Relaxed structures: K3H2F

In K3H2F, one F atom in 5 was replaced by O or Se. All runs used one cell of 30 atoms, in which the atoms and the lattice relaxed.

O substituting for F in K3H2F (Immm), 1 in 5, spin-polarized, relaxed in HSE06:
{"group": "C2/m", "cell": {"a": 13.097, "b": 11.771, "c": 9.667, "beta": 119.71}, "sites": [["F", "4i", 0.098, 0, 0.8975], ["F", "4i", 0.2025, 0.5, 0.2988], ["H", "4h", 0, 0.1689, 0.5], ["H", "8j", 0.1001, 0.3331, 0.9018], ["H", "8j", 0.1995, 0.1665, 0.2998], ["K", "2b", 0, 0.5, 0], ["K", "4g", 0, 0.1591, 0], ["K", "4i", 0.0999, 0, 0.4001], ["K", "4i", 0.2032, 0.5, 0.8052], ["K", "8j", 0.1029, 0.3407, 0.3964], ["K", "8j", 0.1985, 0.1599, 0.7996], ["O", "2d", 0, 0.5, 0.5]]}

O substituting for F in K3H2F (Immm), 1 in 5, spin-polarized, relaxed in PBEsol:
{"group": "C2/m", "cell": {"a": 12.851, "b": 11.656, "c": 9.499, "beta": 119.47}, "sites": [["F", "4i", 0.0973, 0, 0.8965], ["F", "4i", 0.202, 0.5, 0.2981], ["H", "4h", 0, 0.1655, 0.5], ["H", "8j", 0.1012, 0.3323, 0.9039], ["H", "8j", 0.1983, 0.1678, 0.2987], ["K", "2b", 0, 0.5, 0], ["K", "4g", 0, 0.1584, 0], ["K", "4i", 0.1014, 0, 0.4008], ["K", "4i", 0.1984, 0.5, 0.7985], ["K", "8j", 0.0994, 0.3439, 0.4], ["K", "8j", 0.1987, 0.1587, 0.7993], ["O", "2d", 0, 0.5, 0.5]]}

O substituting for F in K3H2F (Immm), 1 in 5, spin-polarized, relaxed in r2SCAN:
{"group": "C2/m", "cell": {"a": 13.023, "b": 11.7, "c": 9.609, "beta": 119.72}, "sites": [["F", "4i", 0.0976, 0, 0.8968], ["F", "4i", 0.2024, 0.5, 0.2987], ["H", "4h", 0, 0.1693, 0.5], ["H", "8j", 0.1003, 0.3328, 0.9021], ["H", "8j", 0.1994, 0.1668, 0.2996], ["K", "2b", 0, 0.5, 0], ["K", "4g", 0, 0.158, 0], ["K", "4i", 0.1003, 0, 0.4005], ["K", "4i", 0.2039, 0.5, 0.8062], ["K", "8j", 0.1025, 0.3418, 0.3967], ["K", "8j", 0.1986, 0.1589, 0.7995], ["O", "2d", 0, 0.5, 0.5]]}

O substituting for F in K3H2F (Immm), 1 in 5, spin-polarized, relaxed in r2SCAN+rVV10:
{"group": "C2/m", "cell": {"a": 12.928, "b": 11.608, "c": 9.539, "beta": 119.75}, "sites": [["F", "4i", 0.0975, 0, 0.8965], ["F", "4i", 0.2025, 0.5, 0.2985], ["H", "4h", 0, 0.1696, 0.5], ["H", "8j", 0.1003, 0.3325, 0.9022], ["H", "8j", 0.1995, 0.1669, 0.2997], ["K", "2b", 0, 0.5, 0], ["K", "4g", 0, 0.158, 0], ["K", "4i", 0.1005, 0, 0.4009], ["K", "4i", 0.2041, 0.5, 0.8066], ["K", "8j", 0.1025, 0.3418, 0.3966], ["K", "8j", 0.1986, 0.1591, 0.7995], ["O", "2d", 0, 0.5, 0.5]]}

Se substituting for F in K3H2F (Immm), 1 in 5, spin-polarized, relaxed in HSE06:
{"group": "C2/m", "cell": {"a": 13.463, "b": 11.903, "c": 9.922, "beta": 120.04}, "sites": [["F", "4i", 0.09, 0, 0.8874], ["F", "4i", 0.2098, 0.5, 0.2956], ["H", "4h", 0, 0.1703, 0.5], ["H", "8j", 0.1024, 0.3301, 0.9133], ["H", "8j", 0.1978, 0.1634, 0.2943], ["K", "2b", 0, 0.5, 0], ["K", "4g", 0, 0.1575, 0], ["K", "4i", 0.1028, 0, 0.4016], ["K", "4i", 0.2205, 0.5, 0.835], ["K", "8j", 0.113, 0.3322, 0.3776], ["K", "8j", 0.1916, 0.1633, 0.7949], ["Se", "2d", 0, 0.5, 0.5]]}

Se substituting for F in K3H2F (Immm), 1 in 5, spin-polarized, relaxed in PBEsol:
{"group": "C2/m", "cell": {"a": 13.202, "b": 11.827, "c": 9.753, "beta": 119.96}, "sites": [["F", "4i", 0.0892, 0, 0.8873], ["F", "4i", 0.2075, 0.5, 0.2931], ["H", "4h", 0, 0.1613, 0.5], ["H", "8j", 0.1037, 0.3287, 0.9166], ["H", "8j", 0.199, 0.1635, 0.2944], ["K", "2b", 0, 0.5, 0], ["K", "4g", 0, 0.1562, 0], ["K", "4i", 0.1058, 0, 0.4039], ["K", "4i", 0.2182, 0.5, 0.8338], ["K", "8j", 0.1101, 0.3311, 0.3791], ["K", "8j", 0.1912, 0.1621, 0.7932], ["Se", "2d", 0, 0.5, 0.5]]}

Se substituting for F in K3H2F (Immm), 1 in 5, spin-polarized, relaxed in r2SCAN:
{"group": "C2/m", "cell": {"a": 13.378, "b": 11.829, "c": 9.852, "beta": 120.03}, "sites": [["F", "4i", 0.0887, 0, 0.8849], ["F", "4i", 0.2099, 0.5, 0.2945], ["H", "4h", 0, 0.1697, 0.5], ["H", "8j", 0.1027, 0.3293, 0.9148], ["H", "8j", 0.1985, 0.1628, 0.2943], ["K", "2b", 0, 0.5, 0], ["K", "4g", 0, 0.1556, 0], ["K", "4i", 0.1045, 0, 0.403], ["K", "4i", 0.2204, 0.5, 0.8363], ["K", "8j", 0.113, 0.3327, 0.377], ["K", "8j", 0.1914, 0.1625, 0.7949], ["Se", "2d", 0, 0.5, 0.5]]}

Se substituting for F in K3H2F (Immm), 1 in 5, spin-polarized, relaxed in r2SCAN+rVV10:
{"group": "C2/m", "cell": {"a": 13.28, "b": 11.732, "c": 9.773, "beta": 120.05}, "sites": [["F", "4i", 0.0881, 0, 0.8834], ["F", "4i", 0.2095, 0.5, 0.2937], ["H", "4h", 0, 0.1706, 0.5], ["H", "8j", 0.1026, 0.3288, 0.915], ["H", "8j", 0.1994, 0.1623, 0.2944], ["K", "2b", 0, 0.5, 0], ["K", "4g", 0, 0.1551, 0], ["K", "4i", 0.1055, 0, 0.4043], ["K", "4i", 0.2206, 0.5, 0.8376], ["K", "8j", 0.1129, 0.3321, 0.3767], ["K", "8j", 0.1913, 0.1628, 0.7948], ["Se", "2d", 0, 0.5, 0.5]]}
